Relaxed structures: MoReS3Te

Biaxial strain was applied to MoReS3Te in the (0001) plane. Positive strain is tensile. Indices refer to the conventional cell of the ordered crystal (P3m1). The atoms and the rest of the lattice relaxed, so that the only stress is the imposed one.

MoReS3Te (P3m1), -0.5% biaxial strain in the (0001) plane, relaxed in PBE+D3(BJ) (VASP):
{"group": "P3m1", "cell": {"a": 3.16, "c": 12.721}, "sites": [["Mo", "1b", "1/3", "2/3", 0.2428], ["Re", "1c", "2/3", "1/3", 0.7739], ["S", "1b", "1/3", "2/3", 0.8905], ["S", "1c", "2/3", "1/3", 0.1199], ["S", "1c", "2/3", "1/3", 0.3659], ["Te", "1b", "1/3", "2/3", 0.6069]]}

MoReS3Te (P3m1), -1% biaxial strain in the (0001) plane, relaxed in PBE+D3(BJ) (VASP):
{"group": "P3m1", "cell": {"a": 3.144, "c": 12.756}, "sites": [["Mo", "1b", "1/3", "2/3", 0.2427], ["Re", "1c", "2/3", "1/3", 0.774], ["S", "1b", "1/3", "2/3", 0.8909], ["S", "1c", "2/3", "1/3", 0.1197], ["S", "1c", "2/3", "1/3", 0.3658], ["Te", "1b", "1/3", "2/3", 0.6068]]}

MoReS3Te (P3m1), -1.5% biaxial strain in the (0001) plane, relaxed in PBE+D3(BJ) (VASP):
{"group": "P3m1", "cell": {"a": 3.128, "c": 12.79}, "sites": [["Mo", "1b", "1/3", "2/3", 0.2426], ["Re", "1c", "2/3", "1/3", 0.7741], ["S", "1b", "1/3", "2/3", 0.8912], ["S", "1c", "2/3", "1/3", 0.1196], ["S", "1c", "2/3", "1/3", 0.3658], ["Te", "1b", "1/3", "2/3", 0.6067]]}

MoReS3Te (P3m1), -1.5% biaxial strain in the (0001) plane, other dimensions held, relaxed in PBE+D3(BJ) (VASP):
{"group": "P3m1", "cell": {"a": 3.128, "c": 12.687}, "sites": [["Mo", "1b", "1/3", "2/3", 0.2425], ["Re", "1c", "2/3", "1/3", 0.7743], ["S", "1b", "1/3", "2/3", 0.8923], ["S", "1c", "2/3", "1/3", 0.1185], ["S", "1c", "2/3", "1/3", 0.3666], ["Te", "1b", "1/3", "2/3", 0.6058]]}
